Crystal record: Mg2LiAu (R-3m)

This crystal was built from MgAg (Pm-3m) by replacing Ag by Li, then making a 2 + 2 superlattice of Li and Au (111) planes.

The geometry is from PBEsol (VASP, 520 eV cutoff) under symmetry constraints. Values from the machine-learned potential SevenNet-l3i5 follow a separate relaxation.

Computing times, on virtual CPUs of a shared server
Method | k-points | One run
PBEsol (VASP) | 9×9×9 | 3.8 min on 1 CPU
SevenNet-l3i5 | n/a | under 1 s on 1 CPU
One run is the wall time to compute the 8-atom cell from scratch, at fixed geometry with those k-points, plus any analysis of its bands, orbitals and charges, which differs between methods.

The density of states is a broadened average over interpolated bands, and can be 20% or more from the value at the Fermi level itself.

Property | Method and value
Formation energy (eV/atom) | PBEsol gives −0.401, SevenNet-l3i5 gives −0.414
Volume per atom (Å³) | PBEsol gives 18.12, SevenNet-l3i5 gives 18.69
Bulk modulus (GPa) | SevenNet-l3i5 gives 43
Density of states within 0.4 eV of E_F (states/eV per atom) | PBEsol gives 0.34

It has no band gap in PBEsol.

At 0 K, SevenNet-l3i5 finds no imaginary vibration in a supercell of 64 atoms.

The crystal is trigonal (R-3m). Its primitive cell in POSCAR format:
Mg2LiAu
1.0
4.6499 0 0
-2.3249 4.0269 0
2.3249 1.3423 7.7396
Mg Au Li
4 2 2
Direct
0.25 0.625 0.125
0.25 0.125 0.625
0.7708 0.8854 0.3437
0.7292 0.3646 0.9063
0.02 0.01 0.9701
0.48 0.24 0.2799
0.0073 0.5036 0.4891
0.4927 0.7464 0.7609